Crystal record: In5PAsSb3 (R3m)

The starting structure is that of InSb (F-43m), with 1/5 of the Sb replaced by As and 1/5 of the Sb replaced by P in one ordered arrangement.

How was it computed?
We optimised the atoms and lattice with plane-wave PBEsol in VASP, keeping the symmetry. For comparison we relaxed it with the machine-learned potential MACE-MPA-0.

Computing times, on virtual CPUs of a shared server
Method | k-points | One run
PBEsol (VASP) | 7×7×7 | 6.7 min on 2 CPUs
MACE-MPA-0 | n/a | under 1 s on 1 CPU
One run is the wall time to compute the 10-atom cell from scratch, at fixed geometry with those k-points, plus any analysis of its bands, orbitals and charges, which differs between methods.

The formation energy's elemental references include orthorhombic P.

Where are the atoms?
data_In5PAsSb3
_symmetry_space_group_name_H-M 'R3m'
_symmetry_Int_Tables_number 160
_cell_length_a 4.46
_cell_length_b 4.46
_cell_length_c 54.733
_cell_angle_alpha 90
_cell_angle_beta 90
_cell_angle_gamma 120
loop_
_atom_site_label
_atom_site_fract_x
_atom_site_fract_y
_atom_site_fract_z
P1 0 0 0.6496
As1 0 0 0.8512
In1 0 0 0.9956
In2 0 0 0.3995
In3 0 0 0.8031
In4 0 0 0.1992
In5 0 0 0.603
Sb1 0 0 0.0473
Sb2 0 0 0.4508
Sb3 0 0 0.2507

What does the calculation predict?
Property | PBEsol | MACE-MPA-0
Formation energy (eV/atom) | −0.084 | −0.133
Volume per atom (Å³) | 31.43 | 32.81
Bulk modulus (GPa) | n/a | 45
Highest TO phonon at Γ (cm⁻¹) | 290 | 280

It has no band gap in PBEsol.

What is known of its stability?
At 0 K, PBEsol finds no imaginary vibration at the zone centre.